Triclinic KMnSe2O8 from first principles

The starting structure is Materials Project mp-555354.

VASP relaxed the atoms and the lattice in PBE+U, with PBE PAW potentials (O, K_sv, Mn_pv, Se), a 520 eV cutoff, Gaussian smearing of 0.05 eV, U = 3.9 eV on Mn d and 5×5×3 k-points along the computed cell's own vectors. r2SCAN was run once at that geometry, with no U, from the same starting spins. The spins are collinear and spin–orbit coupling is left out, so no moment has an orbital part. An atom's moment is the part within a sphere round it, so the atoms' moments needn't add up to the cell's. In a test, such moments on V to Ni lay typically 0.2 to 0.4 μB from measured ordered moments. In a test, a search of spin orders like the one below ended with antiparallel spins for three in four known antiferromagnets, and with parallel ones for seven in eight ferromagnets.

Computing times, on virtual CPUs of a shared server
Method | k-points | Work | Runs | Total CPU time
PBE+U (VASP) | 5×5×3 | 1 cell of 12 atoms, relaxed | 6 | 4 h
r2SCAN (VASP) | 5×5×3 | 1 cell of 12 atoms, fixed geometry | 1 | 37 min
A total includes any relaxation, mostly from another method's geometry, and further runs for band edges, spin states, other properties or references, whose cells and meshes can differ.

The PBE+U formation energy is against the pure elements, each relaxed by the same method but with no U on Mn. It includes the fitted corrections of Wang et al. (2021) that the Materials Project uses: −0.687 eV for each O and −1.668 eV for each Mn. In a test on known compounds, such values lay typically 0.05 eV per atom from measured enthalpies, and over 0.18 in one case of ten. It doesn't show whether the crystal is stable against other compounds.

The crystal is triclinic, P-1 (No. 2), with a = 4.954 Å, b = 5.150 Å, c = 8.198 Å, α = 84.1°, β = 86.4°, γ = 67.2°. These and the sites are of the conventional cell, and the computed one has 12 atoms.

Element | Site | Position | Spin moment in PBE+U (μB) | Spin moment in r2SCAN (μB)
O | 2i | 0.2482, 0.7878, 0.1856 | −0.03 | −0.01
O | 2i | 0.2340, 0.2317, 0.9628 | −0.02 | 0.00
O | 2i | 0.3078, 0.3006, 0.6167 | 0.00 | 0.01
O | 2i | 0.7260, 0.2903, 0.1858 | 0.02 | 0.03
K | 1b | 0, 0, 1/2 | 0.00 | 0.00
Mn | 1a | 0, 0, 0 | 3.89 | 3.76
Se | 2i | 0.6219, 0.6358, 0.2019 | 0.02 | 0.02

Property | Method and value
Net spin moment of the 12-atom cell | PBE+U gives 4.00 μB, r2SCAN gives 4.00 μB
Formation energy | PBE+U gives −1.517 eV/atom
Volume | PBE+U gives 15.98 Å³ per atom

In PBE+U the state given has parallel spins, and a gap at the computed k-points. Its spins started with sizes of 5 μB on Mn. The crystal was first relaxed from a start with parallel spins, and two other patterns of signs were then tried at that geometry. The first state is the one given. The nearest other had antiparallel spins that cancel, and lay within 1 meV per atom of Mn of it, above or below. So small a difference leaves the true order open. The relaxation kept the symmetry of the atoms and their starting spins. Any distortions of under 0.02 Å were then averaged out.